Relaxed structures: Sr7In3O2

One point defect at a time was put into Sr7In3O2: Sr vacancy (site 4 of 4); In vacancy (next to 12 Sr). The perfect cell has 24 atoms. Its lattice was held, and the atoms relaxed.

Sr7In3O2 (P2/m), relaxed in r2SCAN+SOC (our DFT code):
{"group": "P2/m", "cell": {"a": 5.119, "b": 5.256, "c": 12.986, "beta": 101.36}, "sites": [["In", "1e", 0.5, 0.5, 0], ["In", "2n", 0.2921, 0.5, 0.5841], ["O", "2m", 0.103, 0, 0.2062], ["Sr", "1a", 0, 0, 0], ["Sr", "2m", 0.2015, 0, 0.4031], ["Sr", "2m", 0.3999, 0, 0.7996], ["Sr", "2n", 0.1014, 0.5, 0.2032]]}

Sr7In3O2 (P2/m), relaxed in LDA (SIESTA):
{"group": "P2/m", "cell": {"a": 5.002, "b": 5.108, "c": 12.647, "beta": 101.39}, "sites": [["In", "1e", 0.5, 0.5, 0], ["In", "2n", 0.2932, 0.5, 0.5863], ["O", "2m", 0.103, 0, 0.206], ["Sr", "1a", 0, 0, 0], ["Sr", "2m", 0.2022, 0, 0.4045], ["Sr", "2m", 0.3998, 0, 0.7996], ["Sr", "2n", 0.1022, 0.5, 0.2046]]}

A neutral Sr vacancy (site 4 of 4) in Sr7In3O2 (P2/m), 24-atom cell, relaxed in r2SCAN (our DFT code):
23
Lattice="-5.12 0.0003 5.2563 5.12 -0.0003 5.2563 2.5592 12.74 0" pbc="T T T"
Sr -0.021 2.633 2.628
In 2.376 5.339 2.628
In 0.004 7.301 2.628
Sr 2.575 10.253 2.628
In 0.095 12.7 2.628
In 5.021 12.711 2.628
Sr 5.123 4.924 4.849
O -0.006 2.592 5.069
Sr 2.558 2.543 5.24
Sr 2.561 7.604 5.186
O -2.556 10.096 5.234
Sr -2.562 2.543 5.273
Sr -2.559 7.605 5.327
O 2.564 10.095 5.279
Sr 0.004 10.237 5.251
Sr 5.124 10.237 5.262
O 5.114 2.591 5.443
Sr 0.002 0.163 5.519
Sr 0.003 4.925 5.664
In 2.727 5.438 7.885
In 0.002 7.578 7.885
Sr 2.561 10.011 7.885
Sr 0.002 0.163 10.25

A neutral Sr vacancy (site 4 of 4) in Sr7In3O2 (P2/m), 24-atom cell, relaxed in PBEsol (our DFT code):
23
Lattice="-5.0659 0.0004 5.1927 5.0659 -0.0004 5.1927 2.5318 12.6002 0" pbc="T T T"
Sr -0.021 2.6 2.596
In 2.34 5.267 2.596
In 0.004 7.246 2.596
Sr 2.556 10.15 2.596
In 0.105 12.563 2.596
In 4.958 12.572 2.596
Sr 5.069 4.874 4.786
O -0.006 2.561 5.02
Sr 2.534 7.518 5.119
Sr -2.535 2.518 5.21
Sr 2.531 2.517 5.176
O -2.529 9.987 5.17
O 2.536 9.987 5.216
Sr 0.004 10.122 5.177
Sr 5.07 10.122 5.208
Sr -2.532 7.518 5.267
O 5.06 2.56 5.365
Sr 0.002 0.156 5.467
Sr 0.003 4.875 5.599
In 2.707 5.368 7.789
In 0.002 7.502 7.789
Sr 2.524 9.893 7.789
Sr 0.002 0.156 10.111

A neutral Sr vacancy (site 4 of 4) in Sr7In3O2 (P2/m), 24-atom cell, relaxed in r2SCAN+SOC (our DFT code):
23
Lattice="-5.1189 0.0003 5.2555 5.1189 -0.0003 5.2555 2.5586 12.7319 0" pbc="T T T"
Sr -0.021 2.625 2.628
In 2.376 5.333 2.628
In 0.004 7.302 2.628
Sr 2.576 10.25 2.628
In 0.094 12.69 2.628
In 5.022 12.7 2.628
Sr 5.122 4.925 4.857
O -0.006 2.59 5.069
Sr 2.557 2.542 5.239
Sr 2.56 7.599 5.185
O -2.556 10.091 5.233
Sr 0.004 10.23 5.248
Sr -2.562 2.543 5.272
Sr -2.559 7.599 5.326
O 2.563 10.09 5.278
Sr 5.123 10.23 5.263
O 5.113 2.589 5.442
Sr 0.002 0.162 5.521
Sr 0.003 4.925 5.654
In 2.726 5.432 7.883
In 0.002 7.572 7.883
Sr 2.559 10.004 7.883
Sr 0.002 0.162 10.245

A neutral Sr vacancy (site 4 of 4) in Sr7In3O2 (P2/m), 24-atom cell, relaxed in LDA (SIESTA):
23
Lattice="-5.0015 0.0005 5.1083 5.0015 -0.0005 5.1083 2.4996 12.3977 0" pbc="T T T"
Sr -0.021 2.544 2.554
In 2.3 5.156 2.554
In 0.004 7.157 2.554
Sr 2.524 9.994 2.554
In 0.104 12.368 2.554
In 4.894 12.371 2.554
Sr 5.004 4.808 4.706
O -0.005 2.512 4.958
Sr 2.501 7.394 5.037
Sr -2.503 2.472 5.124
Sr 2.498 2.472 5.093
O -2.498 9.853 5.088
O 2.504 9.853 5.129
Sr 0.004 9.963 5.088
Sr 5.005 9.963 5.129
Sr -2.5 7.394 5.18
O 4.997 2.512 5.259
Sr 0.002 0.128 5.386
Sr 0.002 4.809 5.51
In 2.683 5.251 7.662
In 0.001 7.406 7.662
Sr 2.492 9.736 7.662
Sr 0.002 0.128 9.939

A neutral In vacancy (next to 12 Sr) in Sr7In3O2 (P2/m), 24-atom cell, relaxed in r2SCAN (our DFT code):
{"group": "C2/m", "cell": {"a": 10.24, "b": 10.513, "c": 12.995, "beta": 101.35}, "sites": [["In", "2a", 0, 0, 0], ["In", "4i", 0.1029, 0, 0.4146], ["In", "4i", 0.1032, 0.5, 0.4088], ["O", "8j", 0.1988, 0.2508, 0.7959], ["Sr", "4e", 0.25, 0.25, 0], ["Sr", "4i", 0.1868, 0, 0.787], ["Sr", "4i", 0.2074, 0.5, 0.7895], ["Sr", "8j", 0.0522, 0.2524, 0.208], ["Sr", "8j", 0.148, 0.2523, 0.5924]]}

A neutral In vacancy (next to 12 Sr) in Sr7In3O2 (P2/m), 24-atom cell, relaxed in PBEsol (our DFT code):
{"group": "C2/m", "cell": {"a": 10.132, "b": 10.385, "c": 12.852, "beta": 101.36}, "sites": [["In", "2a", 0, 0, 0], ["In", "4i", 0.1029, 0, 0.4139], ["In", "4i", 0.103, 0.5, 0.4097], ["O", "8j", 0.199, 0.2505, 0.796], ["Sr", "4e", 0.25, 0.25, 0], ["Sr", "4i", 0.187, 0, 0.7875], ["Sr", "4i", 0.2078, 0.5, 0.7893], ["Sr", "8j", 0.0519, 0.253, 0.2076], ["Sr", "8j", 0.148, 0.2516, 0.5923]]}

A neutral In vacancy (next to 12 Sr) in Sr7In3O2 (P2/m), 24-atom cell, relaxed in r2SCAN+SOC (our DFT code):
{"group": "C2/m", "cell": {"a": 10.238, "b": 10.511, "c": 12.986, "beta": 101.36}, "sites": [["In", "2a", 0, 0, 0], ["In", "4i", 0.1029, 0, 0.4146], ["In", "4i", 0.1032, 0.5, 0.4088], ["O", "8j", 0.1987, 0.2508, 0.7958], ["Sr", "4e", 0.25, 0.25, 0], ["Sr", "4i", 0.1865, 0, 0.787], ["Sr", "4i", 0.2076, 0.5, 0.7895], ["Sr", "8j", 0.0521, 0.2526, 0.208], ["Sr", "8j", 0.148, 0.2523, 0.5923]]}

A neutral In vacancy (next to 12 Sr) in Sr7In3O2 (P2/m), 24-atom cell, relaxed in LDA (SIESTA):
{"group": "C2/m", "cell": {"a": 10.003, "b": 10.217, "c": 12.647, "beta": 101.39}, "sites": [["In", "2a", 0, 0, 0], ["In", "4i", 0.1041, 0.5, 0.4093], ["In", "4i", 0.1042, 0, 0.4181], ["O", "8j", 0.1987, 0.2511, 0.7968], ["Sr", "4e", 0.25, 0.25, 0], ["Sr", "4i", 0.1631, 0, 0.7878], ["Sr", "4i", 0.2311, 0.5, 0.7889], ["Sr", "8j", 0.0508, 0.2787, 0.2015], ["Sr", "8j", 0.1483, 0.2522, 0.5945]]}
